Relaxed structures: GeTe

The outermost plane of Ge on both faces of a (11-20) film of GeTe was replaced by Cd, Sn or Pb. The film has 12 atoms in its cell. They relaxed, at the in-plane lattice that an earlier step gave it.

A (11-20) film of GeTe, about 13 Å thick, relaxed in PBE (VASP):
12
Lattice="6.0849 0.0052 0 -0.2171 4.3721 0 0 0 23.5587" pbc="T T F"
Te 0.1 2.076 6.375
Ge 2.862 2.088 6.751
Ge -0.194 4.295 8.19
Te 2.997 4.26 8.539
Te 0.05 2.09 10.692
Ge 2.853 2.137 11.03
Ge 5.787 4.325 12.529
Te 2.984 4.279 12.867
Te 0.064 2.072 15.02
Ge 2.957 2.111 15.369
Ge 5.796 4.277 16.808
Te 3.034 4.264 17.184

A (11-20) film of GeTe, about 13 Å thick, relaxed in LDA (SIESTA):
12
Lattice="6.0849 0.0052 0 -0.2171 4.3721 0 0 0 23.5587" pbc="T T F"
Te 0.115 2.073 6.564
Ge 2.843 2.093 6.898
Ge -0.202 4.292 8.363
Te 3.006 4.262 8.67
Te 0.062 2.087 10.714
Ge 2.846 2.139 11.013
Ge 5.78 4.328 12.546
Te 2.995 4.275 12.844
Te 0.072 2.074 14.889
Ge 2.949 2.109 15.196
Ge 5.777 4.281 16.661
Te 3.049 4.261 16.995

A (11-20) film of GeTe, about 13 Å thick, with Cd for the outermost Ge, relaxed in PBE (VASP):
12
Lattice="6.0849 0.0052 0 -0.2171 4.3721 0 0 0 23.8093" pbc="T T F"
Te 5.975 2.065 6.21
Cd 2.501 2.077 7.209
Ge -0.188 4.265 8.101
Te 3.207 4.291 8.776
Te 0.205 2.11 10.746
Ge 3.053 2.143 11.224
Ge -0.098 4.326 12.585
Te 3.139 4.298 13.063
Te 0.273 2.102 15.033
Ge 2.963 2.082 15.708
Cd 5.435 4.266 16.6
Te 2.824 4.248 17.599

A (11-20) film of GeTe, about 13 Å thick, with Cd for the outermost Ge, relaxed in LDA (SIESTA):
12
Lattice="6.0849 0.0052 0 -0.2171 4.3721 0 0 0 23.8093" pbc="T T F"
Te 5.969 2.073 6.469
Cd 2.478 2.075 7.414
Ge -0.172 4.275 8.321
Te 3.21 4.29 8.911
Te 0.219 2.103 10.762
Ge 3.051 2.135 11.225
Ge -0.1 4.319 12.585
Te 3.152 4.292 13.047
Te 0.276 2.101 14.899
Ge 2.979 2.091 15.488
Cd 5.412 4.264 16.395
Te 2.818 4.256 17.34

A (11-20) film of GeTe, about 13 Å thick, with Sn for the outermost Ge, relaxed in PBE (VASP):
12
Lattice="6.0849 0.0052 0 -0.2171 4.3721 0 0 0 23.8093" pbc="T T F"
Te 0.004 2.09 6.429
Sn 2.98 2.079 6.729
Ge -0.159 4.296 8.277
Te 2.968 4.259 8.731
Te 0.026 2.093 10.789
Ge 2.851 2.129 11.182
Ge 5.785 4.318 12.627
Te 2.96 4.281 13.02
Te 0.034 2.07 15.078
Ge 2.992 2.112 15.533
Sn -0.171 4.263 17.08
Te 2.938 4.278 17.381

A (11-20) film of GeTe, about 13 Å thick, with Sn for the outermost Ge, relaxed in LDA (SIESTA):
12
Lattice="6.0849 0.0052 0 -0.2171 4.3721 0 0 0 23.8093" pbc="T T F"
Te 0.015 2.081 6.628
Sn 2.961 2.089 6.88
Ge -0.161 4.294 8.456
Te 2.983 4.267 8.861
Te 0.033 2.088 10.81
Ge 2.839 2.126 11.173
Ge 5.772 4.315 12.636
Te 2.967 4.277 12.999
Te 0.049 2.079 14.948
Ge 2.99 2.11 15.353
Sn -0.19 4.272 16.929
Te 2.949 4.27 17.181

A (11-20) film of GeTe, about 13 Å thick, with Pb for the outermost Ge, relaxed in PBE (VASP):
12
Lattice="6.0849 0.0052 0 -0.2171 4.3721 0 0 0 23.8093" pbc="T T F"
Te -0.008 2.124 6.362
Pb 3.005 2.054 6.719
Ge -0.169 4.317 8.247
Te 2.977 4.238 8.812
Te 0.02 2.088 10.764
Ge 2.846 2.125 11.193
Ge 5.78 4.313 12.616
Te 2.954 4.276 13.046
Te 0.043 2.05 14.997
Ge 2.982 2.133 15.562
Pb -0.146 4.238 17.09
Te 2.926 4.312 17.447

A (11-20) film of GeTe, about 13 Å thick, with Pb for the outermost Ge, relaxed in LDA (SIESTA):
12
Lattice="6.0849 0.0052 0 -0.2171 4.3721 0 0 0 23.8093" pbc="T T F"
Te 0 2.093 6.595
Pb 3 2.082 6.851
Ge -0.159 4.296 8.444
Te 2.979 4.262 8.915
Te 0.02 2.088 10.791
Ge 2.831 2.124 11.183
Ge 5.765 4.313 12.627
Te 2.953 4.277 13.018
Te 0.045 2.074 14.894
Ge 2.992 2.112 15.365
Pb -0.151 4.266 16.958
Te 2.934 4.282 17.214
